Relaxed structures: Ta3NbC4

One point defect at a time was put into Ta3NbC4: C vacancy (next to 6 Ta); Nb vacancy; Ta vacancy (site 2 of 2). The perfect cell has 32 atoms. Its lattice was held, and the atoms relaxed.

A neutral C vacancy (next to 6 Ta) in Ta3NbC4 (P4/mmm), 32-atom cell, relaxed in PBE (GPAW):
{"group": "I4/mmm", "cell": {"a": 6.329, "c": 17.925}, "sites": [["C", "2b", 0, 0, 0.5], ["C", "4c", 0, 0.5, 0], ["C", "4d", 0, 0.5, 0.25], ["C", "4e", 0, 0, 0.249], ["C", "16m", 0.2497, 0.2497, 0.1248], ["Nb", "8f", 0.25, 0.25, 0.25], ["Ta", "4e", 0, 0, 0.1281], ["Ta", "4e", 0, 0, 0.3728], ["Ta", "8g", 0, 0.5, 0.1235], ["Ta", "8h", 0.2456, 0.2456, 0.5]]}

A neutral Nb vacancy in Ta3NbC4 (P4/mmm), 32-atom cell, relaxed in PBE (GPAW):
{"group": "I4/mmm", "cell": {"a": 6.329, "c": 17.925}, "sites": [["C", "4e", 0, 0, 0.1233], ["C", "4e", 0, 0, 0.3722], ["C", "8f", 0.25, 0.25, 0.25], ["C", "8g", 0, 0.5, 0.1256], ["C", "8h", 0.2493, 0.2493, 0], ["Nb", "2a", 0, 0, 0], ["Nb", "4c", 0, 0.5, 0], ["Ta", "4d", 0, 0.5, 0.25], ["Ta", "4e", 0, 0, 0.2454], ["Ta", "16m", 0.2449, 0.2449, 0.3791]]}

A neutral Ta vacancy (site 2 of 2) in Ta3NbC4 (P4/mmm), 32-atom cell, relaxed in PBE (GPAW):
{"group": "I4/mmm", "cell": {"a": 6.329, "c": 17.925}, "sites": [["C", "4e", 0, 0, 0.1228], ["C", "4e", 0, 0, 0.3731], ["C", "8f", 0.25, 0.25, 0.25], ["C", "8g", 0, 0.5, 0.1245], ["C", "8h", 0.2472, 0.2472, 0], ["Nb", "4d", 0, 0.5, 0.25], ["Nb", "4e", 0, 0, 0.2452], ["Ta", "2a", 0, 0, 0], ["Ta", "4c", 0, 0.5, 0], ["Ta", "16m", 0.2443, 0.2443, 0.3774]]}
